Crystal record: TiVInC (P63mc)

The starting structure is a calculated one from the Open Quantum Materials Database.

Our DFT code relaxed the cell in r2SCAN, with our DFT code's soft PAW datasets, plane waves to 500 eV, Gaussian smearing of 0.1 eV. That geometry also served for the hybrid HSE06 (our DFT code). A copy was also relaxed with PBEsol (our DFT code).

Computing times, on virtual CPUs of a shared AMD EPYC server
Method | k-points | One run
r2SCAN (our DFT code) | 15×15×3 | 60 s on 1 CPU
r2SCAN (VASP) | 15×15×3 | not given
PBEsol (our DFT code) | 15×15×3 | 43 s on 1 CPU
r2SCAN+rVV10 (our DFT code) | 15×15×3 | 33 s on 1 CPU
HSE06 (our DFT code) | 14×14×3 | 70 s on 8 CPUs
One run is the wall time to compute the 8-atom cell from scratch, at fixed geometry with those k-points, plus any analysis of its bands, orbitals and charges, which differs between methods.

The formation energy's elemental references include diamond-cubic C. HSE06 tends to make a metal's bands too wide and its moments too large, so a GGA is often nearer to measurement. The density of states is a broadened average over interpolated bands, and can be 20% or more from the value at the Fermi level itself.

The crystal is hexagonal (P63mc). Its primitive cell in JSON:
{"lattice_angstrom": [[1.5364, -2.6611, 0.0], [-3.0728, 0.0, 0.0], [0.0, 0.0, -13.7984]], "species": ["C", "C", "Ti", "Ti", "V", "V", "In", "In"], "fractional": [[0.0, 0.0, 0.5815], [0.0, 0.0, 0.0815], [0.3333, 0.6667, 0.9998], [0.6667, 0.3333, 0.4998], [0.3333, 0.6667, 0.6552], [0.6667, 0.3333, 0.1552], [0.3333, 0.6667, 0.3235], [0.6667, 0.3333, 0.8235]]}

Property | Method and value
Formation energy (eV/atom) | r2SCAN gives −0.642, PBEsol gives −0.599
Volume per atom (Å³) | r2SCAN gives 14.10, PBEsol gives 13.79
Bulk modulus (GPa) | PBEsol gives 142
Density of states at E_F (states/eV per atom) | r2SCAN gives 0.60, HSE06 gives 0.38, PBEsol gives 0.61
Shear modulus (GPa) | PBEsol gives 95
Debye temperature from elasticity (K) | PBEsol gives 513

It has no band gap in r2SCAN, and the states at the Fermi level are mainly V d and Ti d. It has none in HSE06 either.

At 0 K, PBEsol finds no imaginary vibration at the zone centre.